TiVO4 (I41md)

The starting structure is that of TiO2 (P4_2/mnm), with 1/2 of the Ti replaced by V in one ordered arrangement.

How was it computed?
PBEsol: plane-wave DFT (VASP), gave the structure
SevenNet-0: machine-learned potential, relaxed for itself
r2SCAN: meta-GGA DFT (VASP), at the PBEsol geometry

Computing times, on virtual CPUs of a shared server
Method | k-points | One run
PBEsol (VASP) | 7×7×7 | 2.7 min on 6 CPUs
r2SCAN (VASP) | 7×7×7 | 4.6 min on 12 CPUs
SevenNet-0 | n/a | under 1 s on 1 CPU
One run is the wall time to compute the 12-atom cell from scratch, at fixed geometry with those k-points, plus any analysis of its bands, orbitals and charges, which differs between methods.

PBEsol often misses the gap of magnetic compounds like this one. The density of states is a broadened average over interpolated bands, and can be 20% or more from the value at the Fermi level itself. Bulk TiVO4 was computed with parallel spins. At its relaxed geometry under PBEsol, one antiparallel start ends about 110 meV per magnetic atom higher, and no other order was tried.

Where are the atoms?
{"space_group": "I41md (No. 109)", "abc_angstrom": [6.443, 6.443, 5.803], "angles": [90, 90, 90], "sites": [["O", "8b", 0.3027, 0, 0.7491], ["O", "8b", 0.2986, 0, 0.238], ["Ti", "4a", 0, 0, 0.7631], ["V", "4a", 0, 0, 0.2628]]}

What does the calculation predict?
Formation energy (eV/atom): PBEsol gives −2.789
Spin moment per atom (μB): PBEsol gives 0.17, r2SCAN gives 0.17
Volume per atom (Å³): PBEsol gives 10.04, SevenNet-0 gives 10.56
Density of states within 0.4 eV of E_F (states/eV per atom): PBEsol gives 0.34, r2SCAN gives 0.28

It has no band gap in PBEsol, and the states at the Fermi level are mainly V d.

What has been measured?
A sample of this composition has been made, with a cell that fits P42/mnm (quoted by Hiroi, 2015).

What is known of its stability?
At 0 K, SevenNet-0 finds it unstable, with imaginary vibration at the zone centre (down to 80i cm⁻¹).